Computed properties of Pd8TeSe (C2)

This crystal was built from Pd4Te (Fdd2) by replacing 50% of the Te by Se in an ordered pattern.

Structure relaxed by r2SCAN in our DFT code. Also run on that structure: the hybrid HSE06 (our DFT code). Relaxed separately: PBEsol (our DFT code) and the machine-learned potential PET-OMAD-S.

Computing times, on virtual CPUs of a shared AMD EPYC server
Method | k-points | One run
r2SCAN (our DFT code) | 8×8×8 | 4 min on 2 CPUs
r2SCAN (VASP) | 8×8×8 | not given
PBEsol (our DFT code) | 8×8×8 | 3.9 min on 1 CPU
HSE06 (our DFT code) | 8×8×8 | 1.9 min on 16 CPUs
PET-OMAD-S | n/a | under 1 s on 1 CPU
One run is the wall time to compute the 10-atom cell from scratch, at fixed geometry with those k-points, plus any analysis of its bands, orbitals and charges, which differs between methods.

HSE06 tends to make a metal's bands too wide and its moments too large, so a GGA is often nearer to measurement. The density of states is a broadened average over interpolated bands, and can be 20% or more from the value at the Fermi level itself.

Formation energy (eV/atom): r2SCAN gives −0.148, PBEsol gives −0.157, PET-OMAD-S gives −0.147
Volume per atom (Å³): r2SCAN gives 16.08, PBEsol gives 15.60, PET-OMAD-S gives 15.65
Bulk modulus (GPa): PET-OMAD-S gives 158
Density of states within 0.4 eV of E_F (states/eV per atom): r2SCAN gives 0.69, HSE06 gives 0.49, PBEsol gives 0.74

It has no band gap in r2SCAN, and the states at the Fermi level are mainly Pd d. It has none in HSE06 either.

At 0 K, PET-OMAD-S finds no imaginary vibration in a supercell of 80 atoms.

The crystal is monoclinic (C2). Its primitive cell in extended XYZ format, in Å:
10
Lattice="0.1608 6.6888 2.4569 4.8957 0.1176 2.4569 5.0564 6.8064 0" pbc="T T T"
Pd 4.757 2.722 2.609
Pd 5.356 10.891 2.609
Pd 3.229 6.164 1.024
Pd 1.827 0.642 1.024
Pd 4.54 8.155 2.534
Pd 5.573 5.458 2.534
Pd 8.007 11.555 3.413
Pd 7.163 8.865 3.413
Se 5.056 6.806 4.513
Te 2.528 3.403 1.007